Relaxed structures: Ag3Al

The outermost plane of Ag on both faces of a (11-20) film of Ag3Al was replaced by Mg, Zn or Au. The film has 24 atoms in its cell. They relaxed, at the in-plane lattice that an earlier step gave it.

A (11-20) film of Ag3Al, about 9 Å thick, relaxed in PBEsol:
24
Lattice="9.0328 0 0 0 5.0049 0 0 0 20.2461" pbc="T T F"
Al 4.516 2.404 6.536
Ag 2.355 0.902 6.601
Ag 6.678 0.902 6.601
Ag 0 2.471 6.638
Ag 2.363 3.382 7.881
Ag 6.67 3.382 7.881
Al 4.516 4.949 7.874
Ag 0 4.995 7.924
Ag 2.359 0.837 9.436
Ag 6.674 0.837 9.436
Al 4.516 2.449 9.404
Ag 0 2.517 9.427
Ag 0 0.015 10.819
Ag 2.359 3.34 10.81
Ag 6.674 3.34 10.81
Al 4.516 4.952 10.842
Ag 0 2.493 12.322
Ag 2.363 0.88 12.365
Ag 6.67 0.88 12.365
Al 4.516 2.447 12.372
Ag 2.355 3.405 13.645
Ag 6.678 3.405 13.645
Ag 0 4.974 13.608
Al 4.516 4.906 13.71

A (11-20) film of Ag3Al, about 9 Å thick, relaxed in r2SCAN:
24
Lattice="9.0328 0 0 0 5.0049 0 0 0 20.2461" pbc="T T F"
Ag 2.36 0.885 6.528
Ag 6.673 0.885 6.528
Ag 0 2.495 6.544
Al 4.516 2.402 6.551
Ag 2.354 3.373 7.846
Ag 6.678 3.373 7.846
Ag 0 0.011 7.877
Al 4.516 4.949 7.895
Ag 2.347 0.834 9.42
Ag 6.686 0.834 9.42
Al 4.516 2.444 9.407
Ag 0 2.538 9.402
Ag 0 0.035 10.844
Ag 2.347 3.337 10.826
Ag 6.686 3.337 10.826
Al 4.516 4.947 10.839
Ag 2.354 0.87 12.4
Ag 6.678 0.87 12.4
Al 4.516 2.446 12.351
Ag 0 2.513 12.369
Ag 2.36 3.388 13.718
Ag 6.673 3.388 13.718
Al 4.516 4.905 13.695
Ag 0 4.997 13.702

A (11-20) film of Ag3Al, about 9 Å thick, with Mg for the outermost Ag, relaxed in PBEsol:
24
Lattice="9.0328 0 0 0 5.0049 0 0 0 20.173" pbc="T T F"
Mg 2.187 0.724 6.433
Mg 6.846 0.724 6.433
Mg 0 2.821 6.534
Al 4.516 2.363 6.617
Ag 2.375 3.32 7.83
Ag 6.658 3.32 7.83
Ag 0 0.156 7.902
Al 4.516 4.915 7.927
Ag 2.344 0.835 9.366
Ag 6.688 0.835 9.366
Al 4.516 2.395 9.402
Ag 0 2.619 9.365
Ag 0 0.116 10.808
Ag 2.344 3.337 10.807
Ag 6.688 3.337 10.807
Al 4.516 4.897 10.771
Al 4.516 2.413 12.246
Ag 2.375 0.817 12.343
Ag 6.658 0.817 12.343
Ag 0 2.658 12.271
Mg 0 0.319 13.639
Al 4.516 4.865 13.556
Mg 2.187 3.226 13.74
Mg 6.846 3.226 13.74

A (11-20) film of Ag3Al, about 9 Å thick, with Mg for the outermost Ag, relaxed in r2SCAN:
24
Lattice="9.0328 0 0 0 5.0049 0 0 0 20.173" pbc="T T F"
Mg 2.203 0.721 6.397
Mg 6.829 0.721 6.397
Mg 0 2.839 6.476
Al 4.516 2.345 6.626
Ag 0 0.186 7.845
Ag 2.365 3.312 7.786
Ag 6.668 3.312 7.786
Al 4.516 4.898 7.928
Ag 2.34 0.828 9.352
Ag 6.693 0.828 9.352
Al 4.516 2.393 9.401
Ag 0 2.642 9.353
Ag 0 0.139 10.82
Ag 2.34 3.33 10.821
Ag 6.693 3.33 10.821
Al 4.516 4.896 10.772
Al 4.516 2.396 12.245
Ag 0 2.689 12.328
Ag 2.365 0.81 12.387
Ag 6.668 0.81 12.387
Al 4.516 4.847 13.547
Mg 0 0.336 13.697
Mg 2.203 3.223 13.776
Mg 6.829 3.223 13.776

A (11-20) film of Ag3Al, about 9 Å thick, with Zn for the outermost Ag, relaxed in PBEsol:
24
Lattice="9.0328 0 0 0 5.0049 0 0 0 20.173" pbc="T T F"
Al 4.516 2.3 6.551
Zn 2.21 0.962 6.708
Zn 6.822 0.962 6.708
Zn 0 2.423 6.806
Ag 2.357 3.413 7.751
Ag 6.676 3.413 7.751
Al 4.516 4.931 7.839
Ag 0 4.981 7.795
Ag 2.349 0.844 9.422
Ag 6.684 0.844 9.422
Al 4.516 2.409 9.365
Ag 0 2.546 9.428
Ag 0 0.044 10.745
Ag 2.349 3.346 10.751
Ag 6.684 3.346 10.751
Al 4.516 4.912 10.808
Al 4.516 2.429 12.334
Ag 2.357 0.911 12.422
Ag 6.676 0.911 12.422
Ag 0 2.479 12.378
Zn 0 4.925 13.367
Zn 2.21 3.465 13.465
Zn 6.822 3.465 13.465
Al 4.516 4.803 13.622

A (11-20) film of Ag3Al, about 9 Å thick, with Zn for the outermost Ag, relaxed in r2SCAN:
24
Lattice="9.0328 0 0 0 5.0049 0 0 0 20.173" pbc="T T F"
Al 4.516 2.294 6.554
Zn 2.231 0.965 6.661
Zn 6.802 0.965 6.661
Zn 0 2.404 6.743
Ag 2.352 3.416 7.704
Ag 6.681 3.416 7.704
Ag 0 4.983 7.738
Al 4.516 4.93 7.836
Ag 2.339 0.844 9.404
Ag 6.694 0.844 9.404
Al 4.516 2.405 9.371
Ag 0 2.562 9.403
Ag 0 0.06 10.77
Ag 2.339 3.346 10.769
Ag 6.694 3.346 10.769
Al 4.516 4.908 10.802
Al 4.516 2.428 12.337
Ag 0 2.481 12.435
Ag 2.352 0.913 12.469
Ag 6.681 0.913 12.469
Zn 0 4.907 13.43
Zn 2.231 3.468 13.512
Zn 6.802 3.468 13.512
Al 4.516 4.796 13.619

A (11-20) film of Ag3Al, about 9 Å thick, with Au for the outermost Ag, relaxed in PBEsol:
24
Lattice="9.0328 0 0 0 5.0049 0 0 0 20.173" pbc="T T F"
Al 4.516 2.366 6.331
Au 2.419 0.974 6.601
Au 6.613 0.974 6.601
Au 0 2.39 6.635
Al 4.516 4.926 7.678
Ag 2.364 3.422 7.837
Ag 6.668 3.422 7.837
Ag 0 4.951 7.871
Al 4.516 2.47 9.34
Ag 2.384 0.818 9.431
Ag 6.649 0.818 9.431
Ag 0 2.499 9.419
Ag 2.384 3.32 10.742
Ag 6.649 3.32 10.742
Ag 0 5.002 10.754
Al 4.516 4.973 10.833
Ag 2.364 0.919 12.336
Ag 6.668 0.919 12.336
Ag 0 2.448 12.302
Al 4.516 2.424 12.495
Au 0 4.893 13.538
Au 2.419 3.477 13.572
Au 6.613 3.477 13.572
Al 4.516 4.868 13.842

A (11-20) film of Ag3Al, about 9 Å thick, with Au for the outermost Ag, relaxed in r2SCAN:
24
Lattice="9.0328 0 0 0 5.0049 0 0 0 20.173" pbc="T T F"
Al 4.516 2.379 6.327
Au 2.435 0.963 6.519
Au 6.598 0.963 6.519
Au 0 2.405 6.543
Al 4.516 4.946 7.651
Ag 2.36 3.412 7.8
Ag 6.673 3.412 7.8
Ag 0 4.97 7.826
Al 4.516 2.462 9.318
Ag 2.383 0.801 9.413
Ag 6.65 0.801 9.413
Ag 0 2.516 9.395
Ag 0 0.014 10.778
Ag 2.383 3.303 10.76
Ag 6.65 3.303 10.76
Al 4.516 4.964 10.855
Ag 0 2.468 12.347
Ag 2.36 0.909 12.373
Ag 6.673 0.909 12.373
Al 4.516 2.443 12.522
Au 0 4.908 13.63
Au 2.435 3.466 13.654
Au 6.598 3.466 13.654
Al 4.516 4.881 13.846
